Relaxed structures: CoIn8

In CoIn8, one In atom in 24 (next to 9 In) was replaced by Mg or Pb. All runs used one cell of 27 atoms, in which the atoms and the lattice relaxed.

CoIn8 (P31m), relaxed in r2SCAN:
{"group": "P31m", "cell": {"a": 7.76, "c": 4.035}, "sites": [["Co", "1a", 0, 0, 0.0001], ["In", "2b", "1/3", "2/3", 0.5004], ["In", "3c", 0, 0.2363, 0.4997], ["In", "3c", 0, 0.6476, 0.9999]]}

CoIn8 (P31m), relaxed in PBEsol:
{"group": "P31m", "cell": {"a": 7.773, "c": 3.918}, "sites": [["Co", "1a", 0, 0, 0.0005], ["In", "2b", "1/3", "2/3", 0.5003], ["In", "3c", 0, 0.2379, 0.4999], ["In", "3c", 0, 0.6425, 0.9998]]}

CoIn8 (P31m), relaxed in r2SCAN+rVV10+SOC:
{"group": "P31m", "cell": {"a": 7.705, "c": 4.003}, "sites": [["Co", "1a", 0, 0, 0.9999], ["In", "2b", "1/3", "2/3", 0.4995], ["In", "3c", 0, 0.3538, 0.0001], ["In", "3c", 0, 0.7627, 0.5003]]}

CoIn8 (P31m), relaxed in HSE06:
{"group": "P31m", "cell": {"a": 7.815, "c": 3.974}, "sites": [["Co", "1a", 0, 0, 0.0005], ["In", "2b", "1/3", "2/3", 0.5001], ["In", "3c", 0, 0.2362, 0.4999], ["In", "3c", 0, 0.6464, 0.9999]]}

Mg substituting for In (next to 9 In) in CoIn8 (P31m), 1 in 24, relaxed in r2SCAN:
{"group": "R3", "cell": {"a": 13.481, "c": 11.983}, "sites": [["Co", "9b", 0, 0.6664, 0.6668], ["In", "3a", 0, 0, 0.1658], ["In", "3a", 0, 0, 0.8244], ["In", "9b", 0.0024, 0.3338, 0.8333], ["In", "9b", 0.0771, 0.5881, 0.5016], ["In", "9b", 0.0789, 0.5875, 0.8319], ["In", "9b", 0.0799, 0.8271, 0.5], ["In", "9b", 0.2097, 0.0964, 0.3365], ["In", "9b", 0.2146, 0.0975, 0.9984], ["In", "9b", 0.2159, 0.4498, 0.3318], ["Mg", "3a", 0, 0, 0.5089]]}

Mg substituting for In (next to 9 In) in CoIn8 (P31m), 1 in 24, relaxed in PBEsol:
{"group": "R3", "cell": {"a": 13.507, "c": 11.614}, "sites": [["Co", "9b", 0.0003, 0.6673, 0.0002], ["In", "3a", 0, 0, 0.4919], ["In", "3a", 0, 0, 0.832], ["In", "9b", 0.0025, 0.3339, 0.4996], ["In", "9b", 0.0776, 0.5873, 0.1677], ["In", "9b", 0.0795, 0.5868, 0.4984], ["In", "9b", 0.0798, 0.8283, 0.1675], ["In", "9b", 0.2085, 0.0931, 0.0029], ["In", "9b", 0.2126, 0.0945, 0.6646], ["In", "9b", 0.2131, 0.4505, 0.9992], ["Mg", "3a", 0, 0, 0.1757]]}

Mg substituting for In (next to 9 In) in CoIn8 (P31m), 1 in 24, relaxed in r2SCAN+rVV10+SOC:
{"group": "R3", "cell": {"a": 13.391, "c": 11.884}, "sites": [["Co", "9b", 0.0003, 0.6668, 0.6668], ["In", "3a", 0, 0, 0.4908], ["In", "3a", 0, 0, 0.8324], ["In", "9b", 0.0025, 0.3338, 0.4999], ["In", "9b", 0.0774, 0.5878, 0.1682], ["In", "9b", 0.0793, 0.5873, 0.4985], ["In", "9b", 0.0802, 0.8278, 0.1669], ["In", "9b", 0.2094, 0.0956, 0.0033], ["In", "9b", 0.214, 0.0966, 0.6651], ["In", "9b", 0.215, 0.4499, 0.9985], ["Mg", "3a", 0, 0, 0.1757]]}

Mg substituting for In (next to 9 In) in CoIn8 (P31m), 1 in 24, relaxed in HSE06:
{"group": "R3", "cell": {"a": 13.535, "c": 11.867}, "sites": [["Co", "9b", 0.0004, 0.6667, 0.6667], ["In", "3a", 0, 0, 0.492], ["In", "3a", 0, 0, 0.8312], ["In", "9b", 0.0025, 0.3339, 0.4999], ["In", "9b", 0.0767, 0.588, 0.1681], ["In", "9b", 0.0784, 0.5874, 0.4982], ["In", "9b", 0.0792, 0.8266, 0.1671], ["In", "9b", 0.2089, 0.0952, 0.0027], ["In", "9b", 0.214, 0.0971, 0.6649], ["In", "9b", 0.2148, 0.4496, 0.9991], ["Mg", "3a", 0, 0, 0.1765]]}

Pb substituting for In (next to 9 In) in CoIn8 (P31m), 1 in 24, relaxed in r2SCAN:
{"group": "R3", "cell": {"a": 13.492, "c": 12.148}, "sites": [["Co", "9b", 0.0003, 0.6679, 0], ["In", "3a", 0, 0, 0.1754], ["In", "3a", 0, 0, 0.8301], ["In", "9b", 0.0002, 0.3315, 0.5002], ["In", "9b", 0.0738, 0.5883, 0.1682], ["In", "9b", 0.0768, 0.8244, 0.1682], ["In", "9b", 0.0798, 0.5862, 0.4968], ["In", "9b", 0.211, 0.4425, 0.9991], ["In", "9b", 0.2118, 0.0973, 0.0004], ["In", "9b", 0.2136, 0.4474, 0.3337], ["Pb", "3a", 0, 0, 0.4944]]}

Pb substituting for In (next to 9 In) in CoIn8 (P31m), 1 in 24, relaxed in PBEsol:
{"group": "R3", "cell": {"a": 13.532, "c": 11.769}, "sites": [["Co", "9b", 0.0009, 0.6685, 0.6666], ["In", "3a", 0, 0, 0.4949], ["In", "3a", 0, 0, 0.8433], ["In", "9b", 0.0007, 0.3323, 0.1667], ["In", "9b", 0.0747, 0.5876, 0.8351], ["In", "9b", 0.0778, 0.8258, 0.8352], ["In", "9b", 0.0802, 0.827, 0.4967], ["In", "9b", 0.2092, 0.444, 0.6657], ["In", "9b", 0.2095, 0.0933, 0.6673], ["In", "9b", 0.2119, 0.4491, 0.0004], ["Pb", "3a", 0, 0, 0.1608]]}

Pb substituting for In (next to 9 In) in CoIn8 (P31m), 1 in 24, relaxed in r2SCAN+rVV10+SOC:
{"group": "R3", "cell": {"a": 13.387, "c": 12.055}, "sites": [["Co", "9b", 0.0003, 0.6677, 0], ["In", "3a", 0, 0, 0.1742], ["In", "3a", 0, 0, 0.8306], ["In", "9b", 0.0002, 0.3314, 0.5001], ["In", "9b", 0.0743, 0.588, 0.1683], ["In", "9b", 0.0775, 0.8251, 0.1681], ["In", "9b", 0.08, 0.5859, 0.497], ["In", "9b", 0.2106, 0.4437, 0.9987], ["In", "9b", 0.2114, 0.0963, 0.0006], ["In", "9b", 0.213, 0.4481, 0.334], ["Pb", "3a", 0, 0, 0.4949]]}

Pb substituting for In (next to 9 In) in CoIn8 (P31m), 1 in 24, relaxed in HSE06:
{"group": "R3", "cell": {"a": 13.629, "c": 11.892}, "sites": [["Co", "9b", 0.0008, 0.6659, 0.3333], ["In", "3a", 0, 0, 0.4953], ["In", "3a", 0, 0, 0.8441], ["In", "9b", 0.0008, 0.3323, 0.1668], ["In", "9b", 0.0743, 0.5884, 0.8352], ["In", "9b", 0.077, 0.8245, 0.8356], ["In", "9b", 0.0797, 0.826, 0.4961], ["In", "9b", 0.2099, 0.4422, 0.6659], ["In", "9b", 0.2103, 0.0958, 0.6672], ["In", "9b", 0.2129, 0.4483, 0.0003], ["Pb", "3a", 0, 0, 0.1594]]}
